Relaxed structures: TiMoCS

The amount of P in TiMoCS was varied, by putting it in place of one S atom (next to 6 Mo) in cells of 32 and 16 atoms. In each cell the atoms and the lattice relaxed.

P substituting for S (next to 6 Mo) in TiMoCS (P-6m2), 12.5% P, relaxed in PBE (VASP):
{"group": "P-6m2", "cell": {"a": 6.428, "c": 11.328}, "sites": [["C", "2h", "1/3", "2/3", 0.2508], ["C", "6n", 0.3337, 0.1668, 0.2442], ["Mo", "2i", "2/3", "1/3", 0.3404], ["Mo", "6n", 0.1587, 0.3174, 0.3431], ["P", "1b", 0, 0, 0.5], ["S", "1e", "2/3", "1/3", 0], ["S", "3j", 0.1677, 0.3353, 0], ["S", "3k", 0.5014, 0.0027, 0.5], ["Ti", "2g", 0, 0, 0.1483], ["Ti", "6n", 0.0002, 0.5001, 0.1524]]}

P substituting for S (next to 6 Mo) in TiMoCS (P-6m2), 25% P, relaxed in PBE (VASP):
16
Lattice="3.2065 0 0 -1.6032 2.7769 0 0 0 22.6732" pbc="T T T"
S 1.603 0.926 0.019
Ti 0 1.851 1.742
C 0 0 2.803
Mo 1.603 0.926 3.936
P 0 1.851 5.668
Mo 1.603 0.926 7.401
C 0 0 8.534
Ti 0 1.851 9.595
S 1.603 0.926 11.318
Ti 0 1.851 13.021
C 0 0 14.111
Mo 1.603 0.926 15.181
S 0 1.851 17.005
Mo 1.603 0.926 18.828
C 0 0 19.899
Ti 0 1.851 20.989
